Crystal record: TiPd5 (F-43m)

This crystal was built from ZrPd5 (F-43m; itself made from ZrCu5 by substitution) by replacing Zr by Ti.

Structure relaxed by PBE in the program GPAW. Relaxed separately: the machine-learned potential PET-OMat-S.

Computing times, on virtual CPUs of a shared server
Method | k-points | One run
PBE (GPAW) | 10×10×10 | 2.4 min on 2 CPUs
rSCAN (VASP) | 10×10×10 | not given
PET-OMat-S | n/a | under 1 s on 1 CPU
One run is the wall time to compute the 6-atom cell from scratch, at fixed geometry with those k-points, plus any analysis of its bands, orbitals and charges, which differs between methods.

A machine-learned potential finds that this structure, once disturbed, distorts and gains at least 308 meV per atom. The density of states is a broadened average over interpolated bands, and can be 20% or more from the value at the Fermi level itself.

data_TiPd5
_symmetry_space_group_name_H-M 'F-43m'
_symmetry_Int_Tables_number 216
_cell_length_a 7.29
_cell_length_b 7.29
_cell_length_c 7.29
_cell_angle_alpha 90
_cell_angle_beta 90
_cell_angle_gamma 90
loop_
_atom_site_label
_atom_site_fract_x
_atom_site_fract_y
_atom_site_fract_z
Ti1 0 0 0
Pd1 0.25 0.25 0.25
Pd2 0.1249 0.1249 0.6249

Formation energy (eV/atom): PBE gives −0.179, PET-OMat-S gives −0.167
Volume per atom (Å³): PBE gives 16.14, PET-OMat-S gives 16.13
Bulk modulus (GPa): PET-OMat-S gives 156
Density of states at E_F (states/eV per atom): PBE gives 0.78

It has no band gap in PBE, and the states at the Fermi level are mainly Pd d and Ti d.

At 0 K, PET-OMat-S finds it unstable, with imaginary vibration at the zone centre (down to 67i cm⁻¹).